MoReC2Te2 (P2/m)

This crystal was built from MoCrC2Se2 (P2/m; itself made from CrSb2 by substitution) by replacing Cr by Re, then replacing Se by Te.

Structure relaxed by LDA in the program Quantum ESPRESSO. Relaxed separately: the machine-learned potential SevenNet-l3i5.

Computing times, on virtual CPUs of a shared server
Method | k-points | One run
LDA (Quantum ESPRESSO) | 8×12×7 | 2.1 min on 8 CPUs
r2SCAN+rVV10 (VASP) | 8×12×7 | not given
SevenNet-l3i5 | n/a | under 1 s on 1 CPU
One run is the wall time to compute the 6-atom cell from scratch, at fixed geometry with those k-points, plus any analysis of its bands, orbitals and charges, which differs between methods.

A machine-learned potential finds that this structure, once disturbed, distorts and gains at least 177 meV per atom. The density of states is a broadened average over interpolated bands, and can be 20% or more from the value at the Fermi level itself. The formation energy's elemental references include diamond-cubic C.

The crystal is monoclinic, P2/m (No. 10), with a = 5.556 Å, b = 3.149 Å, c = 6.188 Å, β = 110.1°. Its sites are C 2m (0.290, 0, 0.296); Re 1a (0, 0, 0); Te 2n (0.743, 1/2, 0.194); Mo 1h (1/2, 1/2, 1/2).

At 0 K, local-orbital PBE in the program CP2K finds it unstable, with imaginary vibration at the zone centre (down to 366i cm⁻¹). In LDA it is unstable against its elements.

Property | LDA | SevenNet-l3i5
Formation energy (eV/atom) | 0.858 | 0.713
Volume per atom (Å³) | 16.95 | 18.33
Bulk modulus (GPa) | n/a | 156
Density of states at E_F (states/eV per atom) | 0.47 | n/a
Shear modulus (GPa) | n/a | 43
Highest phonon at Γ (cm⁻¹) | n/a | 857

It has no band gap in LDA. Local-orbital PBE in the program CP2K disagrees on the shear modulus, giving 68 GPa.